Relaxed structures: Sb2Te3

Biaxial strain was applied to a sheet of Sb2Te3 in its plane. Positive strain is tensile. Only the atoms relaxed in the strained cells.

A sheet of Sb2Te3, relaxed in LDA (VASP):
5
Lattice="4.2112 0 0 -2.1056 3.647 0 0 0 20.3512" pbc="T T F"
Te 0 2.431 6.516
Sb 2.106 1.216 8.216
Te 0 0 10.176
Sb 0 2.431 12.135
Te 2.106 1.216 13.835

A sheet of Sb2Te3, -1% biaxial strain in its plane, relaxed in LDA (VASP):
5
Lattice="4.1684 0 0 -2.0842 3.61 0 0 0 20.3512" pbc="T T F"
Te 0 2.407 6.478
Sb 2.084 1.203 8.197
Te 0 0 10.176
Sb 0 2.407 12.155
Te 2.084 1.203 13.873

A sheet of Sb2Te3, -0.5% biaxial strain in its plane, relaxed in LDA (VASP):
5
Lattice="4.1895 0 0 -2.0947 3.6282 0 0 0 20.3512" pbc="T T F"
Te 0 2.419 6.497
Sb 2.095 1.209 8.206
Te 0 0 10.176
Sb 0 2.419 12.145
Te 2.095 1.209 13.854

A sheet of Sb2Te3, +0.5% biaxial strain in its plane, relaxed in LDA (VASP):
5
Lattice="4.2316 0 0 -2.1158 3.6647 0 0 0 20.3512" pbc="T T F"
Te 0 2.443 6.534
Sb 2.116 1.222 8.225
Te 0 0 10.176
Sb 0 2.443 12.126
Te 2.116 1.222 13.818

A sheet of Sb2Te3, +1% biaxial strain in its plane, relaxed in LDA (VASP):
5
Lattice="4.2527 0 0 -2.1263 3.6829 0 0 0 20.3512" pbc="T T F"
Te 0 2.455 6.552
Sb 2.126 1.228 8.235
Te 0 0 10.176
Sb 0 2.455 12.117
Te 2.126 1.228 13.799
